Relaxed structures: BaMgSe2

In BaMgSe2, one Se atom in 14 was replaced by P, As or Bi. All runs used one cell of 28 atoms, in which the atoms and the lattice relaxed.

P substituting for Se in BaMgSe2 (R-3m), 1 in 14, spin-polarized, relaxed in PBE (VASP):
{"group": "R3", "cell": {"a": 11.448, "c": 20.942}, "sites": [["Ba", "3a", 0, 0, 0.4304], ["Ba", "9b", 0.0481, 0.2385, 0.0969], ["Ba", "9b", 0.145, 0.7142, 0.4249], ["Mg", "3a", 0, 0, 0.9281], ["Mg", "9b", 0.0501, 0.2412, 0.5987], ["Mg", "9b", 0.143, 0.7164, 0.9285], ["P", "3a", 0, 0, 0.6555], ["Se", "3a", 0, 0, 0.1947], ["Se", "9b", 0.0448, 0.2355, 0.3297], ["Se", "9b", 0.0472, 0.236, 0.86], ["Se", "9b", 0.1391, 0.7106, 0.1947], ["Se", "9b", 0.1446, 0.7127, 0.6638]]}

As substituting for Se in BaMgSe2 (R-3m), 1 in 14, spin-polarized, relaxed in PBE (VASP):
{"group": "R3", "cell": {"a": 11.475, "c": 20.973}, "sites": [["As", "3a", 0, 0, 0.6541], ["Ba", "3a", 0, 0, 0.4321], ["Ba", "9b", 0.0474, 0.2381, 0.0967], ["Ba", "9b", 0.1432, 0.7144, 0.4253], ["Mg", "3a", 0, 0, 0.9285], ["Mg", "9b", 0.0519, 0.2487, 0.5981], ["Mg", "9b", 0.1435, 0.7152, 0.9287], ["Se", "3a", 0, 0, 0.1945], ["Se", "9b", 0.0435, 0.2338, 0.3301], ["Se", "9b", 0.0472, 0.2357, 0.8598], ["Se", "9b", 0.1382, 0.7118, 0.1946], ["Se", "9b", 0.1446, 0.7115, 0.6637]]}

Bi substituting for Se in BaMgSe2 (R-3m), 1 in 14, spin-polarized, relaxed in PBE (VASP):
{"group": "R3", "cell": {"a": 11.576, "c": 21.089}, "sites": [["Ba", "3a", 0, 0, 0.7233], ["Ba", "9b", 0.0442, 0.2354, 0.3817], ["Ba", "9b", 0.1383, 0.7158, 0.7128], ["Bi", "3a", 0, 0, 0.9336], ["Mg", "3a", 0, 0, 0.2146], ["Mg", "9b", 0.0524, 0.2688, 0.8848], ["Mg", "9b", 0.1438, 0.7101, 0.2145], ["Se", "3a", 0, 0, 0.4799], ["Se", "9b", 0.0388, 0.2277, 0.6173], ["Se", "9b", 0.0486, 0.2348, 0.1444], ["Se", "9b", 0.1366, 0.7189, 0.4789], ["Se", "9b", 0.1441, 0.7089, 0.9486]]}
